Mg2In6Ga (Immm)

This crystal was derived from Mg8Ga (I4/mmm) by replacing 75% of the Mg by In in an ordered pattern.

How was it computed?
The geometry is from r2SCAN (VASP, 450 eV cutoff) under symmetry constraints. Values from the machine-learned potential MACE-MPA-0 follow a separate relaxation.

Computing times, on virtual CPUs of a shared Intel Xeon server
Method | k-points | One run
r2SCAN (VASP) | 8×8×8 | not given
r2SCAN (GPAW) | 8×8×8 | 7.2 min on 8 CPUs
MS-PBEl (VASP) | 8×8×8 | not given
MACE-MPA-0 | n/a | under 1 s on 1 CPU
One run is the wall time to compute the 9-atom cell from scratch, at fixed geometry with those k-points, plus any analysis of its bands, orbitals and charges, which differs between methods.

The density of states is a broadened average over interpolated bands, and can be 20% or more from the value at the Fermi level itself.

Where are the atoms?
The crystal is orthorhombic (Immm). Its primitive cell in JSON:
{"lattice_angstrom": [[-4.9426, 4.8593, 2.2269], [4.9426, -4.8593, 2.2269], [4.9426, 4.8593, -2.2269]], "species": ["In", "In", "In", "In", "In", "In", "Mg", "Mg", "Ga"], "fractional": [[0.3367, 0.3343, 0.6711], [0.6633, 0.6657, 0.3289], [0.3367, 0.6657, 0.0024], [0.6633, 0.3343, 0.9976], [0.0, 0.3423, 0.3423], [0.0, 0.6577, 0.6577], [0.3244, 0.0, 0.3244], [0.6756, 0.0, 0.6756], [0.0, 0.0, 0.0]]}

What does the calculation predict?
Property | Method and value
Formation energy (eV/atom) | r2SCAN gives −0.025, MACE-MPA-0 gives −0.026
Volume per atom (Å³) | r2SCAN gives 23.77, MACE-MPA-0 gives 24.67
Bulk modulus (GPa) | MACE-MPA-0 gives 40
Density of states within 0.4 eV of E_F (states/eV per atom) | r2SCAN gives 0.39

It has no band gap in r2SCAN, and the states at the Fermi level are mainly In p and In s.

What is known of its stability?
At 0 K, MACE-MPA-0 finds no imaginary vibration in a supercell of 72 atoms.